Relaxed structures: Sr6PdZn

In Sr6PdZn, one Pd atom in 4 was replaced by Co, Ni or Ag. All runs used one cell of 32 atoms, in which the atoms and the lattice relaxed.

Sr6PdZn (P-31c), relaxed in r2SCAN:
{"group": "P-31c", "cell": {"a": 7.61, "c": 14.563}, "sites": [["Pd", "2b", 0, 0, 0], ["Sr", "12i", 0.0024, 0.3259, 0.6211], ["Zn", "2c", "1/3", "2/3", 0.25]]}

Sr6PdZn (P-31c), relaxed in PBEsol:
{"group": "P-31c", "cell": {"a": 7.461, "c": 14.307}, "sites": [["Pd", "2b", 0, 0, 0], ["Sr", "12i", 0.0047, 0.328, 0.6212], ["Zn", "2c", "1/3", "2/3", 0.25]]}

Sr6PdZn (P-31c), relaxed in HSE06:
{"group": "P-31c", "cell": {"a": 7.666, "c": 14.658}, "sites": [["Pd", "2b", 0, 0, 0], ["Sr", "12i", 0.0046, 0.3266, 0.6206], ["Zn", "2c", "1/3", "2/3", 0.25]]}

Sr6PdZn (P-31c), relaxed in HISS:
{"group": "P-31c", "cell": {"a": 7.694, "c": 14.706}, "sites": [["Pd", "2b", 0, 0, 0], ["Sr", "12i", 0.0042, 0.3265, 0.6207], ["Zn", "2c", "1/3", "2/3", 0.25]]}

Co substituting for Pd in Sr6PdZn (P-31c), 1 in 4, relaxed in r2SCAN:
{"group": "P-3", "cell": {"a": 7.576, "c": 29.086}, "sites": [["Co", "1a", 0, 0, 0], ["Pd", "1b", 0, 0, 0.5], ["Pd", "2c", 0, 0, 0.2488], ["Sr", "6g", 0.0018, 0.3259, 0.8121], ["Sr", "6g", 0.0025, 0.3264, 0.3096], ["Sr", "6g", 0.0027, 0.6764, 0.4391], ["Sr", "6g", 0.0028, 0.6861, 0.9417], ["Zn", "2d", "1/3", "2/3", 0.1226], ["Zn", "2d", "1/3", "2/3", 0.6255]]}

Co substituting for Pd in Sr6PdZn (P-31c), 1 in 4, relaxed in PBEsol:
{"group": "P-3", "cell": {"a": 7.424, "c": 28.571}, "sites": [["Co", "1a", 0, 0, 0], ["Pd", "1b", 0, 0, 0.5], ["Pd", "2c", 0, 0, 0.2484], ["Sr", "6g", 0.0032, 0.3281, 0.8124], ["Sr", "6g", 0.0046, 0.3286, 0.3093], ["Sr", "6g", 0.005, 0.6763, 0.4391], ["Sr", "6g", 0.0068, 0.6882, 0.942], ["Zn", "2d", "1/3", "2/3", 0.1216], ["Zn", "2d", "1/3", "2/3", 0.6257]]}

Co substituting for Pd in Sr6PdZn (P-31c), 1 in 4, relaxed in HSE06:
{"group": "P-3", "cell": {"a": 7.624, "c": 29.287}, "sites": [["Co", "1a", 0, 0, 0], ["Pd", "1b", 0, 0, 0.5], ["Pd", "2c", 0, 0, 0.2485], ["Sr", "6g", 0.0032, 0.3267, 0.812], ["Sr", "6g", 0.0042, 0.327, 0.3091], ["Sr", "6g", 0.0046, 0.6775, 0.4394], ["Sr", "6g", 0.0056, 0.6912, 0.9425], ["Zn", "2d", "1/3", "2/3", 0.1217], ["Zn", "2d", "1/3", "2/3", 0.6256]]}

Co substituting for Pd in Sr6PdZn (P-31c), 1 in 4, relaxed in HISS:
{"group": "P-3", "cell": {"a": 7.649, "c": 29.38}, "sites": [["Co", "1a", 0, 0, 0], ["Pd", "1b", 0, 0, 0.5], ["Pd", "2c", 0, 0, 0.2484], ["Sr", "6g", 0.0025, 0.3267, 0.8122], ["Sr", "6g", 0.0037, 0.3269, 0.3091], ["Sr", "6g", 0.0041, 0.6771, 0.4393], ["Sr", "6g", 0.0052, 0.6921, 0.9427], ["Zn", "2d", "1/3", "2/3", 0.1214], ["Zn", "2d", "1/3", "2/3", 0.6256]]}

Ni substituting for Pd in Sr6PdZn (P-31c), 1 in 4, relaxed in r2SCAN:
{"group": "P-3", "cell": {"a": 7.596, "c": 29.06}, "sites": [["Ni", "1a", 0, 0, 0], ["Pd", "1b", 0, 0, 0.5], ["Pd", "2c", 0, 0, 0.2491], ["Sr", "6g", 0.002, 0.3258, 0.8117], ["Sr", "6g", 0.0022, 0.3262, 0.3098], ["Sr", "6g", 0.0024, 0.6762, 0.4392], ["Sr", "6g", 0.0036, 0.6825, 0.9407], ["Zn", "2d", "1/3", "2/3", 0.1232], ["Zn", "2d", "1/3", "2/3", 0.6254]]}

Ni substituting for Pd in Sr6PdZn (P-31c), 1 in 4, relaxed in PBEsol:
{"group": "P-3", "cell": {"a": 7.442, "c": 28.552}, "sites": [["Ni", "1a", 0, 0, 0], ["Pd", "1b", 0, 0, 0.5], ["Pd", "2c", 0, 0, 0.2489], ["Sr", "6g", 0.0039, 0.3281, 0.8119], ["Sr", "6g", 0.0047, 0.3283, 0.3097], ["Sr", "6g", 0.0049, 0.6765, 0.4392], ["Sr", "6g", 0.0065, 0.6838, 0.9409], ["Zn", "2d", "1/3", "2/3", 0.1227], ["Zn", "2d", "1/3", "2/3", 0.6255]]}

Ni substituting for Pd in Sr6PdZn (P-31c), 1 in 4, relaxed in HSE06:
{"group": "P-3", "cell": {"a": 7.649, "c": 29.252}, "sites": [["Ni", "1a", 0, 0, 0], ["Pd", "1b", 0, 0, 0.5], ["Pd", "2c", 0, 0, 0.249], ["Sr", "6g", 0.0037, 0.3266, 0.8115], ["Sr", "6g", 0.0044, 0.3267, 0.3096], ["Sr", "6g", 0.0047, 0.6778, 0.4395], ["Sr", "6g", 0.0062, 0.6849, 0.9411], ["Zn", "2d", "1/3", "2/3", 0.1228], ["Zn", "2d", "1/3", "2/3", 0.6254]]}

Ni substituting for Pd in Sr6PdZn (P-31c), 1 in 4, relaxed in HISS:
{"group": "P-3", "cell": {"a": 7.676, "c": 29.345}, "sites": [["Ni", "1a", 0, 0, 0], ["Pd", "1b", 0, 0, 0.5], ["Pd", "2c", 0, 0, 0.249], ["Sr", "6g", 0.0032, 0.3265, 0.8115], ["Sr", "6g", 0.004, 0.3266, 0.3096], ["Sr", "6g", 0.0042, 0.6775, 0.4394], ["Sr", "6g", 0.0058, 0.6849, 0.9411], ["Zn", "2d", "1/3", "2/3", 0.1226], ["Zn", "2d", "1/3", "2/3", 0.6254]]}

Ag substituting for Pd in Sr6PdZn (P-31c), 1 in 4, relaxed in r2SCAN:
{"group": "P-3", "cell": {"a": 7.649, "c": 29.134}, "sites": [["Ag", "1a", 0, 0, 0], ["Pd", "1b", 0, 0, 0.5], ["Pd", "2c", 0, 0, 0.2514], ["Sr", "6g", 0.0014, 0.6639, 0.9368], ["Sr", "6g", 0.002, 0.6767, 0.4396], ["Sr", "6g", 0.0027, 0.3258, 0.3116], ["Sr", "6g", 0.0047, 0.3251, 0.8093], ["Zn", "2d", "1/3", "2/3", 0.1286], ["Zn", "2d", "1/3", "2/3", 0.6246]]}

Ag substituting for Pd in Sr6PdZn (P-31c), 1 in 4, relaxed in PBEsol:
{"group": "P-3", "cell": {"a": 7.497, "c": 28.636}, "sites": [["Ag", "1a", 0, 0, 0], ["Pd", "1b", 0, 0, 0.5], ["Pd", "2c", 0, 0, 0.2514], ["Sr", "6g", 0.0033, 0.6643, 0.9368], ["Sr", "6g", 0.0043, 0.6768, 0.4396], ["Sr", "6g", 0.0049, 0.3279, 0.3116], ["Sr", "6g", 0.007, 0.3273, 0.8093], ["Zn", "2d", "1/3", "2/3", 0.1284], ["Zn", "2d", "1/3", "2/3", 0.6246]]}

Ag substituting for Pd in Sr6PdZn (P-31c), 1 in 4, relaxed in HSE06:
{"group": "P-3", "cell": {"a": 7.709, "c": 29.326}, "sites": [["Ag", "1a", 0, 0, 0], ["Pd", "1b", 0, 0, 0.5], ["Pd", "2c", 0, 0, 0.2516], ["Sr", "6g", 0.0031, 0.6633, 0.9368], ["Sr", "6g", 0.004, 0.678, 0.44], ["Sr", "6g", 0.0049, 0.3265, 0.3114], ["Sr", "6g", 0.0072, 0.3259, 0.8088], ["Zn", "2d", "1/3", "2/3", 0.1291], ["Zn", "2d", "1/3", "2/3", 0.6246]]}

Ag substituting for Pd in Sr6PdZn (P-31c), 1 in 4, relaxed in HISS:
{"group": "P-3", "cell": {"a": 7.738, "c": 29.425}, "sites": [["Ag", "1a", 0, 0, 0], ["Pd", "1b", 0, 0, 0.5], ["Pd", "2c", 0, 0, 0.2517], ["Sr", "6g", 0.0027, 0.6629, 0.9367], ["Sr", "6g", 0.0037, 0.6778, 0.4399], ["Sr", "6g", 0.0045, 0.3265, 0.3115], ["Sr", "6g", 0.007, 0.3258, 0.8088], ["Zn", "2d", "1/3", "2/3", 0.1292], ["Zn", "2d", "1/3", "2/3", 0.6246]]}
